Relaxed structures: Co

The amount of Ni in Co was varied, by putting it in place of one Co atom in cells of 27, 16 and 8 atoms. In each cell the atoms and the lattice relaxed.

Ni substituting for Co in Co (Fm-3m), 3.7% Ni, spin-polarized, relaxed in PBE (VASP):
{"group": "Fm-3m", "cell": {"a": 10.55}, "sites": [["Co", "24e", 0, 0, 0.3334], ["Co", "32f", 0.1666, 0.1666, 0.3334], ["Co", "48h", 0, 0.1671, 0.1671], ["Ni", "4a", 0, 0, 0]]}

Ni substituting for Co in Co (Fm-3m), 6.25% Ni, spin-polarized, relaxed in PBE (VASP):
{"group": "Im-3m", "cell": {"a": 7.033}, "sites": [["Co", "6b", 0, 0, 0.5], ["Co", "24h", 0, 0.2502, 0.2502], ["Ni", "2a", 0, 0, 0]]}

Ni substituting for Co in Co (Fm-3m), 12.5% Ni, spin-polarized, relaxed in PBE (VASP):
{"group": "Fm-3m", "cell": {"a": 7.028}, "sites": [["Co", "4b", 0, 0, 0.5], ["Co", "24d", 0, 0.25, 0.25], ["Ni", "4a", 0, 0, 0]]}
